Crystal record: SrCr2NiF8 (Cmmm)

SrCr2NiF8 was modelled from SrCo2NiF8 (P2/m) by replacing Co by Cr.

Method
We optimised the atoms and lattice with plane-wave PBEsol in our DFT code, keeping the symmetry. We then ran r2SCAN (VASP) on the result. For comparison we relaxed it with the machine-learned potential MACE-MPA-0.

Computing times, on virtual CPUs of a shared AMD EPYC server
Method | k-points | One run
PBEsol (our DFT code) | 7×5×7 | 88 s on 1 CPU
r2SCAN (VASP) | 7×5×7 | not given
HISS (our DFT code) | 7×5×7 | 86 s on 12 CPUs
HSE06 (our DFT code) | 7×5×7 | 90 s on 12 CPUs
MACE-MPA-0 | n/a | under 1 s on 1 CPU
PBEsol+DMFT (w2dynamics) | 8×8×6 | not given
One run is the wall time to compute the 12-atom cell from scratch, at fixed geometry with those k-points, plus any analysis of its bands, orbitals and charges, which differs between methods. DMFT's k-points and times are for primitive cells, which can have fewer atoms, and one run covers its bands and all the iterations of its loop.

A machine-learned potential finds that this structure, once disturbed, distorts and gains at least 21 meV per atom. PBEsol often misses the gap of magnetic compounds like this one. The density of states is a broadened average over interpolated bands, and can be 20% or more from the value at the Fermi level itself. Bulk SrCr2NiF8 was computed with parallel spins. At its relaxed geometry under PBEsol, the lower of two antiparallel starts ends within 15 meV per magnetic atom, so the true order is left open.

Properties
Property | Method and value
Formation energy (eV/atom) | PBEsol gives −2.403
Spin moment per atom (μB) | PBEsol gives 0.71, r2SCAN gives 0.75
Volume per atom (Å³) | PBEsol gives 13.58, MACE-MPA-0 gives 14.33
Density of states within 0.4 eV of E_F (states/eV per atom) | PBEsol gives 0.45, r2SCAN gives 0.26

It has no band gap in PBEsol, and the states at the Fermi level are mainly Ni d and Cr d. Dynamical mean-field theory (PBEsol+DMFT in w2dynamics; U = 5.7 eV and J = 0.7 eV on Cr d; U = 8.9 eV and J = 0.93 eV on Ni d; a static U of 12 eV on F p) describes the paramagnet at 600 K. Such results depend on U and J, and a gap is typically 0.6 eV off. The paramagnet is an insulator, whose states are 88% Cr and Ni d just below the gap and 91% just above. It has a gap of about 3.4 eV and unscreened d moments of up to 3.9 μB.

Stability
At 0 K, PBEsol finds it unstable, with imaginary vibration at the zone centre (down to 191i cm⁻¹).

Structure
The crystal is orthorhombic (Cmmm). Its primitive cell in POSCAR format:
SrCr2NiF8
1.0
4.96 0 -0.0792
0 6.637 0
-0.2402 0 4.9548
F Cr Ni Sr
8 2 1 1
Direct
0.3334 0 0.6666
0.6666 0 0.3334
0.3217 0.5 0.6783
0.6783 0.5 0.3217
0.2135 0.2801 0.2135
0.7865 0.7199 0.7865
0.7865 0.2801 0.7865
0.2135 0.7199 0.2135
0.5 0.2646 0.5
0.5 0.7354 0.5
0 0.5 0
0 0 0